Relaxed structures: La2AuGe

In La2AuGe, one Au atom in 8 was replaced by Cu, In or Pt. All runs used one cell of 32 atoms, in which the atoms and the lattice relaxed.

La2AuGe (P4/mmm), relaxed in PBEsol:
{"group": "P4/mmm", "cell": {"a": 3.634, "c": 7.671}, "sites": [["Au", "1c", 0.5, 0.5, 0], ["Ge", "1d", 0.5, 0.5, 0.5], ["La", "2g", 0, 0, 0.2532]]}

La2AuGe (P4/mmm), relaxed in HSE06:
{"group": "P4/mmm", "cell": {"a": 3.738, "c": 7.645}, "sites": [["Au", "1c", 0.5, 0.5, 0], ["Ge", "1d", 0.5, 0.5, 0.5], ["La", "2g", 0, 0, 0.2557]]}

La2AuGe (P4/mmm), relaxed in HISS:
{"group": "P4/mmm", "cell": {"a": 3.768, "c": 7.572}, "sites": [["Au", "1c", 0.5, 0.5, 0], ["Ge", "1d", 0.5, 0.5, 0.5], ["La", "2g", 0, 0, 0.2582]]}

Cu substituting for Au in La2AuGe (P4/mmm), 1 in 8, relaxed in PBEsol:
{"group": "I4/mmm", "cell": {"a": 10.253, "c": 15.33}, "sites": [["Au", "2b", 0, 0, 0.5], ["Au", "4c", 0, 0.5, 0], ["Au", "8h", 0.2487, 0.2487, 0], ["Cu", "2a", 0, 0, 0], ["Ge", "4d", 0, 0.5, 0.25], ["Ge", "4e", 0, 0, 0.25], ["Ge", "8f", 0.25, 0.25, 0.25], ["La", "16n", 0, 0.2479, 0.1255], ["La", "16n", 0, 0.2503, 0.3731]]}

Cu substituting for Au in La2AuGe (P4/mmm), 1 in 8, relaxed in HSE06:
{"group": "I4/mmm", "cell": {"a": 10.556, "c": 15.272}, "sites": [["Au", "2b", 0, 0, 0.5], ["Au", "4c", 0, 0.5, 0], ["Au", "8h", 0.2474, 0.2474, 0], ["Cu", "2a", 0, 0, 0], ["Ge", "4d", 0, 0.5, 0.25], ["Ge", "4e", 0, 0, 0.2492], ["Ge", "8f", 0.25, 0.25, 0.25], ["La", "16n", 0, 0.2494, 0.1271], ["La", "16n", 0, 0.2499, 0.372]]}

In substituting for Au in La2AuGe (P4/mmm), 1 in 8, relaxed in PBEsol:
{"group": "I4/mmm", "cell": {"a": 10.333, "c": 15.332}, "sites": [["Au", "2b", 0, 0, 0.5], ["Au", "4c", 0, 0.5, 0], ["Au", "8h", 0.2413, 0.2413, 0], ["Ge", "4d", 0, 0.5, 0.25], ["Ge", "4e", 0, 0, 0.2494], ["Ge", "8f", 0.25, 0.25, 0.25], ["In", "2a", 0, 0, 0], ["La", "16n", 0, 0.2468, 0.3749], ["La", "16n", 0, 0.2585, 0.1301]]}

In substituting for Au in La2AuGe (P4/mmm), 1 in 8, relaxed in HSE06 (doubtful: it relaxed to a cell whose proportions differ from the given one's by over 8%):
{"group": "I4/mmm", "cell": {"a": 10.827, "c": 14.754}, "sites": [["Au", "2b", 0, 0, 0.5], ["Au", "4c", 0, 0.5, 0], ["Au", "8h", 0.2472, 0.2472, 0], ["Ge", "4d", 0, 0.5, 0.25], ["Ge", "4e", 0, 0, 0.2424], ["Ge", "8f", 0.25, 0.25, 0.25], ["In", "2a", 0, 0, 0], ["La", "16n", 0, 0.2457, 0.3696], ["La", "16n", 0, 0.2625, 0.1341]]}

Pt substituting for Au in La2AuGe (P4/mmm), 1 in 8, relaxed in PBEsol:
{"group": "I4/mmm", "cell": {"a": 10.264, "c": 15.309}, "sites": [["Au", "2b", 0, 0, 0.5], ["Au", "4c", 0, 0.5, 0], ["Au", "8h", 0.2449, 0.2449, 0.5], ["Ge", "4d", 0, 0.5, 0.25], ["Ge", "4e", 0, 0, 0.2527], ["Ge", "8f", 0.25, 0.25, 0.25], ["La", "16n", 0, 0.2427, 0.1234], ["La", "16n", 0, 0.2529, 0.3722], ["Pt", "2a", 0, 0, 0]]}

Pt substituting for Au in La2AuGe (P4/mmm), 1 in 8, relaxed in HSE06:
{"group": "I4/mmm", "cell": {"a": 10.542, "c": 15.274}, "sites": [["Au", "2b", 0, 0, 0.5], ["Au", "4c", 0, 0.5, 0], ["Au", "8h", 0.2457, 0.2457, 0.5], ["Ge", "4d", 0, 0.5, 0.25], ["Ge", "4e", 0, 0, 0.2529], ["Ge", "8f", 0.25, 0.25, 0.25], ["La", "16n", 0, 0.2426, 0.1248], ["La", "16n", 0, 0.2527, 0.371], ["Pt", "2a", 0, 0, 0]]}

Pt substituting for Au in La2AuGe (P4/mmm), 1 in 8, relaxed in HISS (doubtful: it relaxed to a cell whose proportions differ from the given one's by over 8%):
{"group": "I4/mmm", "cell": {"a": 10.801, "c": 14.659}, "sites": [["Au", "2b", 0, 0, 0.5], ["Au", "4c", 0, 0.5, 0], ["Au", "8h", 0.2461, 0.2461, 0.5], ["Ge", "4d", 0, 0.5, 0.25], ["Ge", "4e", 0, 0, 0.2553], ["Ge", "8f", 0.25, 0.25, 0.25], ["La", "16n", 0, 0.2402, 0.1297], ["La", "16n", 0, 0.2526, 0.3657], ["Pt", "2a", 0, 0, 0]]}
